Relaxed structures: SnSiO4

In SnSiO4, every Sn atom was replaced by Ti, Ge or Pb. Each began in the structure of SnSiO4, and the atoms and the lattice relaxed within its symmetry.

TiSiO4 (started in I-4m2), relaxed in PBEsol (VASP):
{"group": "F-43m", "cell": {"a": 7.908}, "sites": [["O", "16e", 0.1312, 0.1312, 0.8688], ["Si", "4d", 0.25, 0.25, 0.75], ["Ti", "4a", 0, 0, 0]]}

TiSiO4 (started in I-4m2), relaxed in LDA (GPAW):
{"group": "F-43m", "cell": {"a": 7.871}, "sites": [["O", "16e", 0.1309, 0.1309, 0.8691], ["Si", "4d", 0.25, 0.25, 0.75], ["Ti", "4a", 0, 0, 0]]}

PbSiO4 (C2221), relaxed in r2SCAN (VASP) (doubtful: two programs disagree under PBEsol):
{"group": "C222_1", "cell": {"a": 6.183, "b": 7.301, "c": 7.854}, "sites": [["O", "8c", 0.0141, 0.3129, 0.9857], ["O", "8c", 0.2362, 0.0009, 0.1805], ["Pb", "4b", 0, 0.1892, 0.75], ["Si", "4a", 0.1314, 0.5, 0.5]]}

PbSiO4 (C2221), relaxed in PBEsol (VASP) (doubtful: two programs disagree under PBEsol):
{"group": "C222_1", "cell": {"a": 6.326, "b": 7.012, "c": 8.023}, "sites": [["O", "8c", 0.003, 0.3034, 0.9874], ["O", "8c", 0.2367, 0.004, 0.181], ["Pb", "4b", 0, 0.1908, 0.75], ["Si", "4a", 0.1399, 0.5, 0.5]]}

PbSiO4 (C2221), relaxed in LDA (GPAW) (doubtful: it relaxed to a cell whose proportions differ from the given one's by over 8%):
{"group": "C222_1", "cell": {"a": 6.033, "b": 6.672, "c": 8.102}, "sites": [["O", "8c", 0.019, 0.2934, 0.9879], ["O", "8c", 0.2488, 0.0089, 0.1828], ["Pb", "4b", 0, 0.1941, 0.75], ["Si", "4a", 0.1295, 0.5, 0.5]]}

PbSiO4 (C2221), held on the lattice of SnSiO4, relaxed in r2SCAN (VASP):
{"group": "C222_1", "cell": {"a": 7.207, "b": 7.221, "c": 7.417}, "sites": [["O", "8c", 0.0367, 0.3121, 0.5101], ["O", "8c", 0.2166, 0.0006, 0.1868], ["Pb", "4b", 0, 0.1751, 0.75], ["Si", "4a", 0.1635, 0.5, 0.5]]}

PbSiO4 (C2221), held on the lattice of SnSiO4, relaxed in PBEsol (VASP):
{"group": "C222_1", "cell": {"a": 7.209, "b": 7.235, "c": 7.475}, "sites": [["O", "8c", 0.0386, 0.3113, 0.5101], ["O", "8c", 0.2151, 0.0005, 0.1873], ["Pb", "4b", 0, 0.1778, 0.75], ["Si", "4a", 0.1661, 0.5, 0.5]]}

PbSiO4 (C2221), held on the lattice of SnSiO4, relaxed in LDA (GPAW) (doubtful: it relaxed to a cell whose proportions differ from the given one's by over 8%):
{"group": "C222_1", "cell": {"a": 6.607, "b": 6.943, "c": 7.39}, "sites": [["O", "8c", 0.0164, 0.2391, 0.5581], ["O", "8c", 0.2095, 0.4855, 0.7473], ["Pb", "4a", 0.1538, 0, 0], ["Si", "4b", 0, 0.3575, 0.75]]}
